Crystal record: Mg2Zn4In3GaO12 (Pm)

This crystal was built from MgZn2In2O6 (R3m; itself made from Zn3In2O6 by substitution) by replacing 25% of the In by Ga in an ordered pattern.

PBEsol: plane-wave DFT (VASP), gave the structure
HSE06@PBE: hybrid DFT (GPAW), at the PBEsol geometry
MACE-MPA-0+D3(BJ): machine-learned potential, relaxed for itself

Computing times, on virtual CPUs of a shared Intel Xeon server
Method | k-points | One run
PBEsol (VASP) | 6×4×2 | not given
HSE06@PBE (GPAW) | 4×2×1 | 5.4 min on 6 CPUs
MACE-MPA-0+D3(BJ) | n/a | 1 s on 1 CPU
One run is the wall time to compute the 22-atom cell from scratch, at fixed geometry with those k-points, plus any analysis of its bands, orbitals and charges, which differs between methods.

Property | PBEsol | HSE06@PBE | MACE-MPA-0+D3(BJ)
Band gap (eV) | 0.71 | 2.42 | n/a
Formation energy (eV/atom) | −1.724 | n/a | −1.839
Volume per atom (Å³) | 12.38 | n/a | 12.61
Bulk modulus (GPa) | n/a | n/a | 126

In PBEsol the gap is direct in this ordered cell; the valence edge is mainly O p and Zn d.

At 0 K, MACE-MPA-0+D3(BJ) finds no imaginary vibration in a supercell of 44 atoms. Its PBEsol energy of mixing from MgZn2In2O6 and MgZn2Ga2O6 in the R3m structure is +47 meV/atom.

The crystal is monoclinic (Pm). Its primitive cell in POSCAR format:
Mg2Zn4In3GaO12
1.0
3.3728 0 0
0 -5.831 -0.0112
0 1.9178 -13.8433
O Mg Zn Ga In
12 2 4 1 3
Direct
0 0.0763 0.256
0.5 0.5941 0.25
0 0.9114 0.7432
0.5 0.4154 0.7556
0 0.8165 0.4388
0.5 0.3039 0.3924
0 0.2007 0.5712
0.5 0.6774 0.5685
0 0.7072 0.0661
0.5 0.1746 0.0724
0 0.2842 0.9317
0.5 0.8292 0.9301
0 0.8596 0.5989
0.5 0.3732 0.6133
0 0.7437 0.2055
0.5 0.2286 0.2129
0 0.2512 0.7888
0.5 0.7685 0.7882
0 0.9987 0.9992
0.5 0.4963 0.9969
0 0.1447 0.4148
0.5 0.6445 0.4049